Relaxed structures: NaNbS2

Biaxial strain was applied to NaNbS2 in the (11-20) plane. Positive strain is tensile. The atoms and the rest of the lattice relaxed, so that the only stress is the imposed one.

NaNbS2 (P63/mmc), -3% biaxial strain in the (11-20) plane, relaxed in PBEsol (Quantum ESPRESSO):
{"group": "Cmcm", "cell": {"a": 3.44, "b": 5.67, "c": 13.758}, "sites": [["Na", "4a", 0, 0, 0], ["Nb", "4c", 0, 0.005, 0.75], ["S", "8f", 0, 0.3422, 0.6387]]}

NaNbS2 (P63/mmc), -1.5% biaxial strain in the (11-20) plane, relaxed in PBEsol (Quantum ESPRESSO):
{"group": "Cmcm", "cell": {"a": 3.404, "b": 5.757, "c": 13.971}, "sites": [["Na", "4a", 0, 0, 0], ["Nb", "4c", 0, 0.0023, 0.75], ["S", "8f", 0, 0.3373, 0.6399]]}

NaNbS2 (P63/mmc), +1.5% biaxial strain in the (11-20) plane, relaxed in PBEsol (Quantum ESPRESSO):
{"group": "Cmcm", "cell": {"a": 3.35, "b": 5.933, "c": 14.396}, "sites": [["Na", "4a", 0, 0, 0], ["Nb", "4c", 0, 0.0018, 0.75], ["S", "8f", 0, 0.3302, 0.1426]]}

NaNbS2 (P63/mmc), +3% biaxial strain in the (11-20) plane, relaxed in PBEsol (Quantum ESPRESSO):
{"group": "Cmcm", "cell": {"a": 3.33, "b": 6.02, "c": 14.609}, "sites": [["Na", "4a", 0, 0, 0], ["Nb", "4c", 0, 0.003, 0.75], ["S", "8f", 0, 0.328, 0.144]]}

NaNbS2 (P63/mmc), +3% biaxial strain in the (11-20) plane, other dimensions held, relaxed in PBEsol (Quantum ESPRESSO):
{"group": "Cmcm", "cell": {"a": 3.375, "b": 6.02, "c": 14.609}, "sites": [["Na", "4a", 0, 0, 0], ["Nb", "4c", 0, 0.0019, 0.75], ["S", "8f", 0, 0.3298, 0.1444]]}
